Relaxed structures: ScAsS2

In ScAsS2, every Sc atom was replaced by Y, La or Lu. Each began in the structure of ScAsS2, and the atoms and the lattice relaxed within its symmetry.

YAsS2 (started in Cm), relaxed in r2SCAN:
8
Lattice="3.9224 0.0106 -0.2352 -0.0355 7.0042 -0.2775 -1.4748 -0.9287 8.1495" pbc="T T T"
As 3.507 6.417 -0.175
As 1.548 4.729 -0.093
S 1.682 4.023 2.111
S -0.254 0.137 2.481
Y -0.185 2.723 3.745
Y 1.781 6.215 3.86
S 1.864 1.682 5.046
S -0.1 4.958 5.258

LaAsS2 (Cm), relaxed in r2SCAN:
{"group": "Cm", "cell": {"a": 16.062, "b": 4.162, "c": 7.587, "beta": 101.87}, "sites": [["As", "2a", 0.3802, 0.5, 0.1015], ["As", "2a", 0.3892, 0, 0.32], ["La", "2a", 0.1231, 0, 0.0341], ["La", "2a", 0.1657, 0.5, 0.5496], ["S", "2a", 0.0545, 0.5, 0.2051], ["S", "2a", 0.0737, 0, 0.6605], ["S", "2a", 0.2432, 0.5, 0.9525], ["S", "2a", 0.2528, 0, 0.3753]]}

LuAsS2 (started in Cm), relaxed in r2SCAN:
8
Lattice="3.8373 0.0104 -0.2291 -0.032 6.7817 -0.2287 -1.4306 -0.8453 8.1486" pbc="T T T"
As 3.435 6.269 -0.125
As 1.519 4.565 -0.041
S 1.653 3.884 2.17
S -0.244 0.179 2.491
Lu -0.172 2.658 3.799
Lu 1.748 6.032 3.86
S 1.832 1.632 5.067
S -0.09 4.845 5.267

LaAsS2 (P1), held on the lattice of ScAsS2, relaxed in PBEsol:
8
Lattice="3.6803 0.0099 -0.2163 -0.0284 6.4031 -0.1795 -1.3634 -0.751 7.852" pbc="T T T"
As 1.821 3.058 0.237
S 3.336 0.601 0.759
La 1.562 5.908 2.467
S 1.537 3.086 2.848
S -0.136 -0.38 4.758
La -0.19 3.283 5.003
S 1.687 1.64 6.189
As 2.049 4.189 7.435

LaAsS2 (P1), held on the lattice of ScAsS2, relaxed in r2SCAN:
8
Lattice="3.7233 0.0101 -0.2215 -0.0286 6.4972 -0.1814 -1.3762 -0.7576 8.0922" pbc="T T T"
As 1.986 3.275 0.195
S 3.415 0.516 0.808
La 1.583 5.944 2.582
S 1.487 3.097 3.005
S -0.15 -0.428 4.86
La -0.26 3.293 5.138
S 1.603 1.68 6.443
As 2.152 4.339 7.595
